Crystal record: Ti2PtNiSi2 (Pmc21)

The starting structure is that of TiNiSi (Pnma), with 1/2 of the Ni replaced by Pt in one ordered arrangement.

VASP relaxed the cell in PBE, with PBE PAW potentials (Si, Ti_sv, Ni, Pt), a 450 eV cutoff, Gaussian smearing of 0.02 eV. A copy was also relaxed with the machine-learned potential PET-OMat-S+D3(BJ).

Computing times, on virtual CPUs of a shared server
Method | k-points | One run
PBE (VASP) | 7×4×4 | 3.1 min on 1 CPU
r2SCAN (VASP) | 7×4×4 | 2.8 min on 4 CPUs
PET-OMat-S+D3(BJ) | n/a | under 1 s on 1 CPU
One run is the wall time to compute the 12-atom cell from scratch, at fixed geometry with those k-points, plus any analysis of its bands, orbitals and charges, which differs between methods.

The properties listed below are for a state with no moment on Ni.

Formation energy (eV/atom): PBE gives −0.935, PET-OMat-S+D3(BJ) gives −0.989
Volume per atom (Å³): PBE gives 14.10, PET-OMat-S+D3(BJ) gives 13.56
Bulk modulus (GPa): PBE gives 180, PET-OMat-S+D3(BJ) gives 193
Shear modulus (GPa): PBE gives 101, PET-OMat-S+D3(BJ) gives 102
Debye temperature from elasticity (K): PBE gives 489, PET-OMat-S+D3(BJ) gives 487
Highest TO phonon at Γ (cm⁻¹): PBE gives 412, PET-OMat-S+D3(BJ) gives 436

It has no band gap in PBE.

At 0 K, PBE finds no imaginary vibration at the zone centre.

The crystal is orthorhombic (Pmc21). Its primitive cell in POSCAR format:
Ti2PtNiSi2
1.0
3.7295 0 0
0 7.2288 0
0 0 6.2769
Si Ti Ni Pt
4 4 2 2
Direct
0 0.1364 0.7602
0.5 0.3867 0.2405
0 0.8636 0.2602
0.5 0.6133 0.7405
0 0.5684 0.0259
0.5 0.9227 0.9731
0 0.4316 0.5259
0.5 0.0773 0.4731
0.5 0.3095 0.8558
0.5 0.6905 0.3558
0 0.1866 0.1445
0 0.8134 0.6445